Magnetic moments of Y4AgNiO8 (Cmmm)

The starting structure is that of LiLa4CoO8 (Cmmm), with Co replaced by Ni, Li replaced by Ag, and La replaced by Y.

VASP relaxed the atoms and the lattice in PBE+U, with PBE PAW potentials (O, Ni_pv, Y_sv, Ag), a 520 eV cutoff, Gaussian smearing of 0.05 eV, U = 6.2 eV on Ni d and 5×5×4 k-points along the computed cell's own vectors. r2SCAN was run once at that geometry, with no U, from the same starting spins. The spins are collinear and spin–orbit coupling is left out, so no moment has an orbital part. An atom's moment is the part within a sphere round it, so the atoms' moments needn't add up to the cell's. In a test, such moments on V to Ni lay typically 0.2 to 0.4 μB from measured ordered moments. In a test, a search of spin orders like the one below ended with antiparallel spins for three in four known antiferromagnets, and with parallel ones for seven in eight ferromagnets.

Computing times, on virtual CPUs of a shared server
Method | k-points | Work | Runs | Total CPU time
PBE+U (VASP) | 5×5×4 | 1 cell of 14 atoms, relaxed | 18 | 16 h
r2SCAN (VASP) | 5×5×4 | 1 cell of 14 atoms, fixed geometry | 1 | 27 min
A total includes any relaxation, mostly from another method's geometry, and further runs for band edges, spin states, other properties or references, whose cells and meshes can differ.

A machine-learned potential finds that the relaxed structure, once disturbed, distorts and gains about 250 meV per atom or more. In a metal, r2SCAN tends to overstate moments. The PBE+U formation energy is against the pure elements, each relaxed by the same method but with no U on Ni. It includes the fitted corrections of Wang et al. (2021) that the Materials Project uses: −0.687 eV for each O and −2.541 eV for each Ni. In a test on known compounds, such values lay typically 0.05 eV per atom from measured enthalpies, and over 0.18 in one case of ten. It doesn't show whether the crystal is stable against other compounds.

The crystal is orthorhombic, Cmmm (No. 65), with a = 5.517 Å, b = 12.065 Å, c = 5.545 Å. These and the sites are of the conventional cell, and the computed one has 14 atoms.

Element | Site | Position | Spin moment in PBE+U (μB) | Spin moment in r2SCAN (μB)
O | 4j | 0, 0.3033, 1/2 | 0.00 | 0.01
O | 4i | 0, 0.1833, 0 | 0.03 | 0.05
O | 8o | 0.2428, 0, 0.2376 | −0.07 | −0.04
Ni | 2a | 0, 0, 0 | 1.58 | 1.33
Y | 4i | 0, 0.3607, 0 | 0.02 | 0.02
Y | 4j | 0, 0.1336, 1/2 | 0.00 | 0.00
Ag | 2c | 0, 1/2, 1/2 | −0.35 | −0.30

Property | Method and value
Net spin moment of the 14-atom cell | PBE+U gives 1.03 μB, r2SCAN gives 1.00 μB
Formation energy | PBE+U gives −2.699 eV/atom
Volume | PBE+U gives 13.18 Å³ per atom

In PBE+U the state given has antiparallel spins that don't cancel, and no gap or one of under 0.1 eV. Its spins started with sizes of 3 μB on Ni. The crystal was first relaxed from a start with parallel spins, and two other patterns of signs were then tried at that geometry. The first state is the one given. The nearest other had antiparallel spins that cancel, and lay within 1 meV per atom of Ni of it, above or below. So small a difference leaves the true order open. The relaxation kept the symmetry of the atoms and their starting spins. Any distortions of under 0.02 Å were then averaged out.